Relaxed structures: USb2O6

Superlattices of USb2O6 and UAs2O6 were built with (001) interfaces. Each has n planes of Sb and then n of As, and n was varied. Each stands free: its atoms and lattice relaxed, so the two kinds of layer share one in-plane lattice. The two pure crystals are given unstrained, in the same structure.

USb2O6 (C2/m), relaxed in HSE06+D3(BJ):
{"group": "C2/m", "cell": {"a": 13.49, "b": 3.961, "c": 5.027, "beta": 103.49}, "sites": [["O", "4i", 0.0687, 0, 0.372], ["O", "4i", 0.0824, 0.5, 0.8334], ["O", "4i", 0.1974, 0.5, 0.4025], ["Sb", "4i", 0.1925, 0, 0.2375], ["U", "2d", 0, 0.5, 0.5]]}

USbAsO6 (Cm), 1 + 1 superlattice, relaxed in rVV10:
{"group": "Cm", "cell": {"a": 13.264, "b": 4.037, "c": 5.099, "beta": 103.99}, "sites": [["As", "2a", 0.1923, 0, 0.2645], ["O", "2a", 0.0714, 0, 0.3635], ["O", "2a", 0.0915, 0.5, 0.8344], ["O", "2a", 0.1936, 0.5, 0.3941], ["O", "2a", 0.2967, 0, 0.5957], ["O", "2a", 0.4131, 0, 0.1531], ["O", "2a", 0.4336, 0.5, 0.6265], ["Sb", "2a", 0.3057, 0.5, 0.7721], ["U", "2a", 0.0021, 0.5, 0.496]]}

USbAsO6 (Cm), 1 + 1 superlattice, relaxed in HSE06+D3(BJ):
{"group": "Cm", "cell": {"a": 13.175, "b": 3.962, "c": 4.955, "beta": 102.63}, "sites": [["As", "2a", 0.1945, 0, 0.2696], ["O", "2a", 0.0762, 0, 0.3722], ["O", "2a", 0.0849, 0.5, 0.8297], ["O", "2a", 0.1965, 0.5, 0.393], ["O", "2a", 0.2928, 0, 0.596], ["O", "2a", 0.4203, 0, 0.1594], ["O", "2a", 0.4291, 0.5, 0.6196], ["Sb", "2a", 0.3029, 0.5, 0.7647], ["U", "2a", 0.0027, 0.5, 0.4958]]}

USbAsO6 (C2/m), 2 + 2 superlattice, relaxed in rVV10:
{"group": "C2/m", "cell": {"a": 13.267, "b": 4.038, "c": 10.223, "beta": 103.76}, "sites": [["As", "4i", 0.1934, 0, 0.8846], ["O", "4i", 0.0635, 0, 0.4272], ["O", "4i", 0.0746, 0, 0.9413], ["O", "4i", 0.0857, 0.5, 0.1697], ["O", "4i", 0.092, 0.5, 0.6687], ["O", "4i", 0.196, 0.5, 0.4481], ["O", "4i", 0.2012, 0.5, 0.9509], ["Sb", "4i", 0.1946, 0, 0.3638], ["U", "2b", 0, 0.5, 0], ["U", "2d", 0, 0.5, 0.5]]}

USbAsO6 (C2/m), 2 + 2 superlattice, relaxed in HSE06+D3(BJ):
{"group": "C2/m", "cell": {"a": 13.169, "b": 3.962, "c": 9.962, "beta": 102.47}, "sites": [["As", "4i", 0.1958, 0, 0.8884], ["O", "4i", 0.0679, 0, 0.4303], ["O", "4i", 0.0786, 0.5, 0.1673], ["O", "4i", 0.0793, 0, 0.946], ["O", "4i", 0.0855, 0.5, 0.6652], ["O", "4i", 0.1993, 0.5, 0.4478], ["O", "4i", 0.2043, 0.5, 0.9508], ["Sb", "4i", 0.1969, 0, 0.3666], ["U", "2b", 0, 0.5, 0], ["U", "2d", 0, 0.5, 0.5]]}

UAs2O6 (C2/m), relaxed in rVV10:
{"group": "C2/m", "cell": {"a": 12.998, "b": 4.036, "c": 5.002, "beta": 103.13}, "sites": [["As", "4i", 0.1963, 0, 0.2624], ["O", "4i", 0.0731, 0, 0.3689], ["O", "4i", 0.0892, 0.5, 0.8418], ["O", "4i", 0.2025, 0.5, 0.3953], ["U", "2d", 0, 0.5, 0.5]]}

UAs2O6 (C2/m), relaxed in HSE06+D3(BJ):
{"group": "C2/m", "cell": {"a": 12.896, "b": 3.956, "c": 4.901, "beta": 102.19}, "sites": [["As", "4i", 0.1982, 0, 0.2699], ["O", "4i", 0.0773, 0, 0.3772], ["O", "4i", 0.0831, 0.5, 0.8356], ["O", "4i", 0.2052, 0.5, 0.3956], ["U", "2d", 0, 0.5, 0.5]]}
